Relaxed structures: LiAlI4

The Li and Al atoms of LiAlI4 were arranged in different patterns on the sites that they share. All patterns used one cell of 24 atoms with 8 of these sites, and the atoms and the lattice relaxed.

LiAlI4 (Pban), relaxed in PBE+D3(BJ) (GPAW):
{"group": "Pban", "origin": 2, "cell": {"a": 5.984, "b": 12.402, "c": 5.991}, "sites": [["Al", "2d", 0.25, 0.25, 0.5], ["I", "8m", 0.0127, 0.1215, 0.2613], ["Li", "2b", 0.25, 0.75, 0]]}

LiAlI4 (P21/m), relaxed in PBE+D3(BJ) (GPAW):
{"group": "P2_1/m", "cell": {"a": 8.286, "b": 4.171, "c": 13.064, "beta": 102.47}, "sites": [["Al", "2e", 0.2964, 0.25, 0.7691], ["I", "2e", 0.0829, 0.25, 0.8816], ["I", "2e", 0.2541, 0.75, 0.6387], ["I", "2e", 0.2598, 0.25, 0.3979], ["I", "2e", 0.4135, 0.75, 0.1204], ["Li", "2e", 0.2193, 0.75, 0.2764]]}
